Relaxed structures: Cd4S3Se

In Cd4S3Se, one S atom in 12 (site 1 of 2) was replaced by N, Cl or Br. All runs used one cell of 32 atoms, in which the atoms and the lattice relaxed.

Cd4S3Se (P-4m2), relaxed in r2SCAN+D3(BJ):
{"group": "P-4m2", "cell": {"a": 4.183, "c": 11.801}, "sites": [["Cd", "2g", 0, 0.5, 0.3656], ["Cd", "2g", 0, 0.5, 0.8784], ["S", "1a", 0, 0, 0], ["S", "2f", 0.5, 0.5, 0.2435], ["Se", "1d", 0, 0, 0.5]]}

N substituting for S (site 1 of 2) in Cd4S3Se (P-4m2), 1 in 12, relaxed in r2SCAN:
32
Lattice="0 8.2922 0 -8.2679 0 0 4.134 4.1461 11.8767" pbc="T T T"
Cd -6.201 4.181 1.359
Cd -2.067 4.163 1.449
Cd -6.201 8.258 1.359
Cd -2.067 8.275 1.449
S -6.201 2.073 2.82
S -2.067 2.073 2.902
S -6.201 6.219 2.889
S -2.067 6.219 2.964
Cd -4.158 2.073 4.338
Cd 0.024 2.073 4.338
Cd -4.167 6.219 4.407
Cd 0.033 6.219 4.407
Se -4.195 4.12 5.996
Se 0.061 4.12 5.996
Se -4.195 8.318 5.996
Se 0.061 8.318 5.996
Cd -2.067 4.111 7.552
Cd -2.067 8.327 7.552
Cd 2.067 3.864 7.766
Cd 2.067 8.574 7.766
S 2.067 6.219 8.898
S -2.067 6.219 8.979
S -2.067 10.365 9.044
N 2.067 10.365 8.988
Cd -4.403 10.365 10.232
Cd 0.269 10.365 10.232
Cd -4.176 6.219 10.416
Cd 0.042 6.219 10.416
S 0.032 8.337 11.818
S 4.102 8.337 11.818
S 0.032 12.394 11.818
S 4.102 12.394 11.818

N substituting for S (site 1 of 2) in Cd4S3Se (P-4m2), 1 in 12, relaxed in PBEsol:
32
Lattice="0 8.2142 0 -8.192 0 0 4.096 4.1071 11.7771" pbc="T T T"
Cd -6.144 4.137 1.351
Cd -2.048 4.122 1.433
Cd -6.144 8.184 1.351
Cd -2.048 8.2 1.433
S -6.144 2.054 2.801
S -2.048 2.054 2.877
S -6.144 6.161 2.863
S -2.048 6.161 2.933
Cd -4.118 2.054 4.303
Cd 0.022 2.054 4.303
Cd -4.126 6.161 4.364
Cd 0.03 6.161 4.364
Se -4.16 4.084 5.946
Se 0.064 4.084 5.946
Se -4.16 8.238 5.946
Se 0.064 8.238 5.946
Cd -2.048 4.071 7.487
Cd -2.048 8.251 7.487
Cd 2.048 3.829 7.705
Cd 2.048 8.492 7.705
S 2.048 6.161 8.82
S -2.048 6.161 8.901
N 2.048 10.268 8.919
S -2.048 10.268 8.971
Cd -4.358 10.268 10.149
Cd 0.262 10.268 10.149
Cd -4.137 6.161 10.328
Cd 0.041 6.161 10.328
S 0.029 8.258 11.719
S 4.067 8.258 11.719
S 0.029 12.278 11.719
S 4.067 12.278 11.719

N substituting for S (site 1 of 2) in Cd4S3Se (P-4m2), 1 in 12, relaxed in HSE06:
32
Lattice="0 8.2938 0 -8.2522 0 0 4.1261 4.1469 11.9515" pbc="T T T"
Cd -6.189 4.181 1.371
Cd -6.189 8.26 1.371
Cd -2.063 4.162 1.457
Cd -2.063 8.278 1.457
S -6.189 2.073 2.844
S -2.063 2.073 2.923
S -6.189 6.22 2.906
S -2.063 6.22 2.976
Cd -4.15 2.073 4.367
Cd 0.024 2.073 4.367
Cd -4.158 6.22 4.428
Cd 0.032 6.22 4.428
Se -4.186 4.123 6.031
Se 0.06 4.123 6.031
Se -4.186 8.318 6.031
Se 0.06 8.318 6.031
Cd -2.063 4.116 7.604
Cd -2.063 8.324 7.604
Cd 2.063 3.863 7.816
Cd 2.063 8.578 7.816
S -2.063 6.22 9.034
S 2.063 6.22 8.958
N 2.063 10.367 9.038
S -2.063 10.367 9.086
Cd -4.4 10.367 10.309
Cd 0.274 10.367 10.309
Cd -4.169 6.22 10.482
Cd 0.043 6.22 10.482
S 0.031 8.336 11.893
S 4.095 8.336 11.893
S 0.031 12.399 11.893
S 4.095 12.399 11.893

Cl substituting for S (site 1 of 2) in Cd4S3Se (P-4m2), 1 in 12, relaxed in r2SCAN:
32
Lattice="0 8.4697 0 -8.4679 0 0 4.2339 4.2348 11.9161" pbc="T T T"
S -4.229 0.01 0.012
S -0.005 0.01 0.012
S -4.229 4.224 0.012
S -0.005 4.224 0.012
Cd -6.351 4.23 1.47
Cd -2.117 4.238 1.47
Cd -6.351 8.474 1.47
Cd -2.117 8.466 1.47
S -6.351 2.117 2.901
S -2.117 2.117 2.897
S -6.351 6.352 2.901
S -2.117 6.352 2.899
Cd -4.235 2.117 4.331
Cd 0.001 2.117 4.331
Cd -4.23 6.352 4.339
Cd -0.004 6.352 4.339
Se -4.213 4.227 5.943
Se -0.021 4.227 5.943
Se -4.213 8.477 5.943
Se -0.021 8.477 5.943
Cd 2.117 4.409 7.433
Cd 2.117 8.295 7.433
Cd -2.117 4.263 7.561
Cd -2.117 8.441 7.561
S -2.117 6.352 9.02
S -2.117 10.587 8.976
Cl 2.117 10.587 9.013
S 2.117 6.352 9.059
Cd -4.208 6.352 10.477
Cd -0.026 6.352 10.477
Cd -4.069 10.587 10.59
Cd -0.165 10.587 10.59

Cl substituting for S (site 1 of 2) in Cd4S3Se (P-4m2), 1 in 12, relaxed in PBEsol:
32
Lattice="0 8.3883 0 -8.3881 0 0 4.194 4.1942 11.8169" pbc="T T T"
S -4.187 0.011 0.013
S -0.007 0.011 0.013
S -4.187 4.183 0.013
S -0.007 4.183 0.013
Cd -6.291 4.193 1.454
Cd -2.097 4.2 1.46
Cd -6.291 8.389 1.454
Cd -2.097 8.383 1.46
S -6.291 2.097 2.87
S -2.097 2.097 2.872
S -6.291 6.291 2.877
S -2.097 6.291 2.879
Cd -4.198 2.097 4.289
Cd 0.004 2.097 4.289
Cd -4.192 6.291 4.305
Cd -0.002 6.291 4.305
Se -4.172 4.184 5.893
Se -0.022 4.184 5.893
Se -4.172 8.398 5.893
Se -0.022 8.398 5.893
Cd 2.097 4.368 7.374
Cd 2.097 8.215 7.374
Cd -2.097 4.223 7.5
Cd -2.097 8.36 7.5
S -2.097 6.291 8.946
S -2.097 10.485 8.899
Cl 2.097 10.485 8.943
S 2.097 6.291 8.988
Cd -4.168 6.291 10.391
Cd -0.026 6.291 10.391
Cd -4.034 10.485 10.498
Cd -0.16 10.485 10.498

Br substituting for S (site 1 of 2) in Cd4S3Se (P-4m2), 1 in 12, relaxed in r2SCAN:
32
Lattice="0 8.4894 0 -8.4856 0 0 4.2428 4.2447 11.9472" pbc="T T T"
S -4.248 0.025 0.028
S 0.005 0.025 0.028
S -4.248 4.219 0.028
S 0.005 4.219 0.028
Cd -6.364 4.227 1.497
Cd -2.121 4.238 1.469
Cd -6.364 8.507 1.497
Cd -2.121 8.496 1.469
S -6.364 2.122 2.935
S -2.121 2.122 2.907
S -6.364 6.367 2.908
S -2.121 6.367 2.879
Cd -4.237 2.122 4.349
Cd -0.006 2.122 4.349
Cd -4.226 6.367 4.327
Cd -0.017 6.367 4.327
Se -4.204 4.249 5.942
Se -0.039 4.249 5.942
Se -4.204 8.485 5.942
Se -0.039 8.485 5.942
Cd 2.121 4.482 7.386
Cd 2.121 8.252 7.386
Cd -2.121 4.273 7.59
Cd -2.121 8.461 7.59
S -2.121 6.367 9.045
S -2.121 10.612 9.006
Br 2.121 10.612 9.029
S 2.121 6.367 9.077
Cd -4.216 6.367 10.5
Cd -0.027 6.367 10.5
Cd -4.023 10.612 10.679
Cd -0.219 10.612 10.679

Br substituting for S (site 1 of 2) in Cd4S3Se (P-4m2), 1 in 12, relaxed in PBEsol:
32
Lattice="0 8.406 0 -8.4048 0 0 4.2024 4.203 11.8486" pbc="T T T"
S -4.206 0.026 0.029
S 0.003 0.026 0.029
S -4.206 4.177 0.029
S 0.003 4.177 0.029
Cd -6.304 4.189 1.48
Cd -2.101 4.198 1.458
Cd -6.304 8.42 1.48
Cd -2.101 8.411 1.458
S -6.304 2.101 2.905
S -2.101 2.101 2.883
S -6.304 6.304 2.884
S -2.101 6.304 2.859
Cd -4.199 2.101 4.309
Cd -0.003 2.101 4.309
Cd -4.188 6.304 4.293
Cd -0.014 6.304 4.293
Se -4.162 4.206 5.893
Se -0.041 4.206 5.893
Se -4.162 8.403 5.893
Se -0.041 8.403 5.893
Cd 2.101 4.435 7.33
Cd 2.101 8.174 7.33
Cd -2.101 4.231 7.529
Cd -2.101 8.378 7.529
S -2.101 10.507 8.93
S -2.101 6.304 8.972
S 2.101 6.304 9.006
Br 2.101 10.507 8.956
Cd -4.176 6.304 10.414
Cd -0.026 6.304 10.414
Cd -3.99 10.507 10.586
Cd -0.212 10.507 10.586

Br substituting for S (site 1 of 2) in Cd4S3Se (P-4m2), 1 in 12, relaxed in r2SCAN+D3(BJ):
32
Lattice="0 8.4446 0 -8.44 0 0 4.22 4.2223 11.8843" pbc="T T T"
S -4.224 0.026 0.028
S 0.004 0.026 0.028
S -4.224 4.197 0.028
S 0.004 4.197 0.028
Cd -6.33 4.206 1.487
Cd -2.11 4.216 1.461
Cd -6.33 8.461 1.487
Cd -2.11 8.451 1.461
S -6.33 2.111 2.918
S -2.11 2.111 2.892
S -6.33 6.333 2.893
S -2.11 6.333 2.865
Cd -4.215 2.111 4.325
Cd -0.005 2.111 4.325
Cd -4.204 6.333 4.304
Cd -0.016 6.333 4.304
Se -4.181 4.225 5.911
Se -0.039 4.225 5.911
Se -4.181 8.441 5.911
Se -0.039 8.441 5.911
Cd 2.11 4.455 7.353
Cd 2.11 8.212 7.353
Cd -2.11 4.251 7.549
Cd -2.11 8.416 7.549
S -2.11 6.333 8.997
S 2.11 6.333 9.034
S -2.11 10.556 8.953
Br 2.11 10.556 8.982
Cd -4.193 6.333 10.446
Cd -0.027 6.333 10.446
Cd -4.005 10.556 10.618
Cd -0.215 10.556 10.618
